Relaxed structures: Sc5Co

In Sc5Co, a fraction x of the Co atoms was replaced by Ni. Every composition used one cell of 12 atoms with 2 of these sites, and the atoms and the lattice relaxed.

Sc5Co (P-1), relaxed in r2SCAN (VASP):
{"group": "P-1", "cell": {"a": 3.276, "b": 5.78, "c": 7.692, "alpha": 69.03, "beta": 89.99, "gamma": 73.55}, "sites": [["Co", "1b", 0, 0, 0.5], ["Sc", "1a", 0, 0, 0], ["Sc", "2i", 0.3338, 0.3325, 0.2143], ["Sc", "2i", 0.3684, 0.2631, 0.6272]]}

Sc5Co (P-1), relaxed in PBEsol (VASP):
{"group": "P-1", "cell": {"a": 3.246, "b": 5.687, "c": 7.519, "alpha": 69.36, "beta": 89.99, "gamma": 73.42}, "sites": [["Co", "1b", 0, 0, 0.5], ["Sc", "1a", 0, 0, 0], ["Sc", "2i", 0.3332, 0.3334, 0.2108], ["Sc", "2i", 0.3683, 0.2634, 0.6281]]}

Sc10CoNi (P-1), relaxed in PBEsol (VASP):
{"group": "P-1", "cell": {"a": 5.691, "b": 6.534, "c": 7.656, "alpha": 102.32, "beta": 106.03, "gamma": 106.69}, "sites": [["Co", "1f", 0.5, 0, 0.5], ["Ni", "1h", 0.5, 0.5, 0.5], ["Sc", "2i", 0.002, 0.7506, 0.9993], ["Sc", "2i", 0.1047, 0.1157, 0.3706], ["Sc", "2i", 0.1052, 0.6223, 0.3709], ["Sc", "2i", 0.4566, 0.3092, 0.7918], ["Sc", "2i", 0.457, 0.8149, 0.7915]]}

Sc5Ni (P-1), relaxed in r2SCAN (VASP):
{"group": "P-1", "cell": {"a": 3.315, "b": 5.799, "c": 7.666, "alpha": 111.04, "beta": 90.02, "gamma": 106.61}, "sites": [["Ni", "1b", 0, 0, 0.5], ["Sc", "1a", 0, 0, 0], ["Sc", "2i", 0.332, 0.6639, 0.21], ["Sc", "2i", 0.3668, 0.7336, 0.6288]]}

Sc5Ni (started in P-1), relaxed in PBEsol (VASP):
{"group": "C2/m", "cell": {"a": 10.917, "b": 3.281, "c": 7.494, "beta": 111.57}, "sites": [["Ni", "2c", 0, 0, 0.5], ["Sc", "2a", 0, 0, 0], ["Sc", "4i", 0.1345, 0.5, 0.3693], ["Sc", "4i", 0.1681, 0.5, 0.7938]]}
